C18H12IN3O3 (P-1)

C18H12IN3O3 was derived from C18H12ClN3O3 (P-1) by replacing Cl by I. The last HSE06+D3 run on this cell left a force of 0.07 eV/Å, so it isn't at rest in the electronic state that this run found.

Method
Structure relaxed by HSE06+D3 in the program VASP. Also run on that structure: G0W0@r2SCAN (VASP).

Computing times, on virtual CPUs of a shared AMD EPYC server
Method | k-points | One run
HSE06+D3 (VASP) | 3×2×1 | not given
r2SCAN+D3(BJ) (our DFT code) | 4×3×1 | 82 s on 2 CPUs
r2SCAN+D3(BJ)-ATM (our DFT code) | 4×3×1 | 66 s on 6 CPUs
DD-PBE0+SOC (our DFT code) | 2×2×1 | 3.2 min on 8 CPUs
G0W0@r2SCAN (VASP) | 2×2×1 | not given
One run is the wall time to compute the 74-atom cell from scratch, at fixed geometry with those k-points, plus any analysis of its bands, orbitals and charges, which differs between methods. One run of DD-PBE0+SOC (our DFT code) leaves out the run for its permittivity. Semilocal runs correct the energies, forces and stresses of HSE06+D3 (VASP) for a coarse k-mesh, and a single run's time leaves them out.

The G0W0@r2SCAN gap is rough, as its basis and k-mesh aren't fully converged. Spin-orbit coupling is left out of the properties listed below, though the crystal holds I. HSE06+D3 (VASP): In tests on layered crystals, this functional mostly had a layer's own lattice within 1%, but put the layers 2 to 3% too far apart. The HSE06+D3 k-mesh is coarse, which can put its gap about 0.05 eV off.

Structure
The crystal is triclinic (P-1). Its primitive cell in POSCAR format:
C18H12IN3O3
1.0
5.5787 -0.0552 -0.0293
0.7167 7.8745 0.1203
1.764 3.7541 18.2065
H C N O I
24 36 6 6 2
Direct
0.3421 0.5276 0.5773
0.6579 0.4724 0.4227
0.4608 0.3475 0.7007
0.5392 0.6525 0.2993
0.9586 0.3344 0.8895
0.0414 0.6656 0.1105
0.669 0.5261 0.8122
0.331 0.4739 0.1878
0.7465 0.9109 0.4584
0.2535 0.0891 0.5416
0.3243 0.9065 0.2468
0.6757 0.0935 0.7532
0.2229 0.076 0.1257
0.7771 0.924 0.8743
0.5304 0.2276 0.2199
0.4696 0.7724 0.7801
0.6341 0.063 0.3403
0.3659 0.937 0.6597
0.2013 0.101 0.9332
0.7987 0.899 0.0668
0.5168 0.1048 0.9381
0.4832 0.8952 0.0619
0.3279 0.2956 0.941
0.6721 0.7044 0.059
0.7801 0.7273 0.6006
0.2199 0.2727 0.3994
0.0086 0.6739 0.5655
0.9914 0.3261 0.4345
0.1739 0.5655 0.6047
0.8261 0.4345 0.3953
0.2902 0.3893 0.7257
0.7098 0.6107 0.2743
0.2318 0.3322 0.8004
0.7682 0.6678 0.1996
0.0073 0.3811 0.8316
0.9927 0.6189 0.1684
0.8437 0.4894 0.7885
0.1563 0.5106 0.2115
0.9167 0.8532 0.4413
0.0833 0.1468 0.5587
0.0464 0.8674 0.3745
0.9536 0.1326 0.6255
0.9875 0.9709 0.3026
0.0125 0.0291 0.6974
0.1507 0.9771 0.2413
0.8493 0.0229 0.7587
0.0931 0.0719 0.1725
0.9069 0.9281 0.8275
0.8694 0.1614 0.165
0.1306 0.8386 0.835
0.705 0.1584 0.2254
0.295 0.8416 0.7746
0.7646 0.0636 0.2938
0.2354 0.9364 0.7062
0.3565 0.1807 0.9171
0.6435 0.8193 0.0829
0.1265 0.4995 0.6818
0.8735 0.5005 0.3182
0.905 0.5492 0.7144
0.095 0.4508 0.2856
0.0521 0.7388 0.4892
0.9479 0.2612 0.5108
0.2552 0.6846 0.4538
0.7448 0.3154 0.5462
0.2514 0.7617 0.3853
0.7486 0.2383 0.6147
0.742 0.6582 0.6736
0.258 0.3418 0.3264
0.6227 0.8269 0.5711
0.3773 0.1731 0.4289
0.401 0.227 0.8398
0.599 0.773 0.1602
0.7758 0.3042 0.0618
0.2242 0.6958 0.9382

Properties
Band gap (eV): HSE06+D3 gives 3.02, G0W0@r2SCAN gives 4.15
Volume per atom (Å³): HSE06+D3 gives 10.79

In HSE06+D3 the gap is nearly direct. rVV10 in our DFT code disagrees on the band gap, giving 1.96 eV. vdW-DF2 typically makes a semiconductor's gap 1.0 eV too narrow. VdW-DF2 in the program VASP disagrees on the band gap, giving 1.98 eV. The machine-learned potential SevenNet-0+D3(BJ) has no result, as it relaxes the crystal to another structure.